Relaxed structures: CaMgZn4As4

Biaxial strain was applied to CaMgZn4As4 in the (001) plane. Positive strain is tensile. Indices refer to the conventional cell of the ordered crystal (P2/m). On the hexagonal axes of the simpler crystal in which Mg and Ca aren't told apart, (001) is of the type {10-10}. The atoms and the rest of the lattice relaxed, so that the only stress is the imposed one.

CaMgZn4As4 (P2/m), -1.2% biaxial strain in the (001) plane, relaxed in PBEsol:
{"group": "P2/m", "cell": {"a": 6.717, "b": 4.036, "c": 7.095, "beta": 90.32}, "sites": [["As", "2m", 0.2365, 0, 0.6565], ["As", "2n", 0.2575, 0.5, 0.1733], ["Ca", "1a", 0, 0, 0], ["Mg", "1f", 0, 0.5, 0.5], ["Zn", "2m", 0.3828, 0, 0.3349], ["Zn", "2n", 0.3608, 0.5, 0.8338]]}

CaMgZn4As4 (P2/m), -2.4% biaxial strain in the (001) plane, relaxed in PBEsol:
{"group": "P2/m", "cell": {"a": 6.636, "b": 3.987, "c": 7.155, "beta": 90.24}, "sites": [["As", "2m", 0.2349, 0, 0.6582], ["As", "2n", 0.256, 0.5, 0.1742], ["Ca", "1a", 0, 0, 0], ["Mg", "1f", 0, 0.5, 0.5], ["Zn", "2m", 0.3815, 0, 0.3384], ["Zn", "2n", 0.3612, 0.5, 0.8364]]}

CaMgZn4As4 (P2/m), -3.6% biaxial strain in the (001) plane, relaxed in PBEsol:
{"group": "P2/m", "cell": {"a": 6.554, "b": 3.938, "c": 7.22, "beta": 90.14}, "sites": [["As", "2m", 0.2332, 0, 0.6598], ["As", "2n", 0.2546, 0.5, 0.1752], ["Ca", "1a", 0, 0, 0], ["Mg", "1f", 0, 0.5, 0.5], ["Zn", "2m", 0.3801, 0, 0.3417], ["Zn", "2n", 0.3612, 0.5, 0.839]]}

CaMgZn4As4 (P2/m), -3.6% biaxial strain in the (001) plane, other dimensions held, relaxed in PBEsol:
{"group": "P2/m", "cell": {"a": 6.554, "b": 3.938, "c": 7.041, "beta": 90.37}, "sites": [["As", "2m", 0.2326, 0, 0.6582], ["As", "2n", 0.2537, 0.5, 0.1751], ["Ca", "1a", 0, 0, 0], ["Mg", "1f", 0, 0.5, 0.5], ["Zn", "2m", 0.383, 0, 0.3385], ["Zn", "2n", 0.3613, 0.5, 0.8371]]}
